Relaxed structures: Sc4In3N7

One point defect at a time was put into Sc4In3N7: N vacancy (site 1 of 4); In vacancy (site 2 of 2). The perfect cell has 42 atoms. Its lattice was held, and the atoms relaxed.

Sc4In3N7 (C2/m), relaxed in PBE (VASP):
{"group": "C2/m", "cell": {"a": 5.641, "b": 3.257, "c": 18.639, "beta": 95.79}, "sites": [["In", "2d", 0, 0.5, 0.5], ["In", "4i", 0.2162, 0, 0.6484], ["N", "2a", 0, 0, 0], ["N", "4i", 0.0743, 0.5, 0.7232], ["N", "4i", 0.1417, 0, 0.4257], ["N", "4i", 0.2132, 0.5, 0.1396], ["Sc", "4i", 0.0699, 0, 0.2096], ["Sc", "4i", 0.1434, 0.5, 0.9302]]}

A neutral N vacancy (site 1 of 4) in Sc4In3N7 (C2/m), 42-atom cell, relaxed in PBE (VASP):
41
Lattice="0 -5.6412 0 -4.8854 2.8206 0 1.6285 -0.9402 -18.5444" pbc="T T T"
Sc -1.628 0.94 -17.26
Sc -3.257 -1.88 -17.214
Sc 0 -1.881 -17.214
N -1.628 -2.818 -15.951
N -3.259 -0.002 -15.951
N 0.003 -0.002 -15.951
Sc -0.003 -3.762 -14.668
Sc -1.629 -0.937 -14.668
Sc -3.254 1.879 -14.668
N -3.256 -1.881 -13.395
N 0.001 -1.881 -13.395
N -1.628 0.94 -13.398
In -1.627 -2.821 -12.043
In -3.256 -0.001 -12.043
In 0.001 -0.001 -12.043
N 0.001 -3.762 -10.636
N -1.627 -0.941 -10.636
N -3.255 1.879 -10.636
In -3.257 -1.882 -9.295
In 0.001 -1.88 -9.295
In -1.629 0.941 -9.295
N -1.632 -2.82 -7.88
N -3.259 0.002 -7.88
N -0.002 0.001 -7.88
In -0.002 -3.76 -6.559
In -1.63 -0.939 -6.559
In -3.258 1.881 -6.522
N -3.258 -1.895 -5.113
N 0.012 -1.873 -5.113
N -1.642 0.948 -5.113
Sc -1.539 -2.769 -3.924
Sc -3.257 -0.103 -3.924
Sc -0.09 0.052 -3.925
N -0.001 -3.761 -2.61
N -1.629 -0.94 -2.61
Sc -0.078 -1.926 -1.228
Sc -3.257 -1.79 -1.228
Sc -1.55 0.895 -1.228
N -1.631 -2.822 -0.024
N -3.257 0.003 -0.024
N -4.882 2.819 -0.025

A neutral In vacancy (site 2 of 2) in Sc4In3N7 (C2/m), 42-atom cell, spin-polarized, relaxed in PBE (VASP):
{"group": "C2/m", "cell": {"a": 5.641, "b": 9.771, "c": 18.639, "beta": 95.79}, "sites": [["In", "4h", 0, "1/6", 0.5], ["In", "4i", 0.2242, 0, 0.6468], ["In", "8j", 0.2113, 0.3376, 0.6468], ["N", "2a", 0, 0, 0], ["N", "4g", 0, 0.3331, 0], ["N", "4i", 0.0737, 0.5, 0.7217], ["N", "4i", 0.1126, 0, 0.4217], ["N", "4i", 0.2124, 0.5, 0.1384], ["N", "8j", 0.0756, 0.1667, 0.7271], ["N", "8j", 0.1545, 0.3194, 0.4217], ["N", "8j", 0.2131, 0.1664, 0.1384], ["Sc", "4i", 0.0664, 0, 0.2099], ["Sc", "4i", 0.1431, 0.5, 0.9297], ["Sc", "8j", 0.0718, 0.3315, 0.2099], ["Sc", "8j", 0.1435, 0.1666, 0.9303]]}
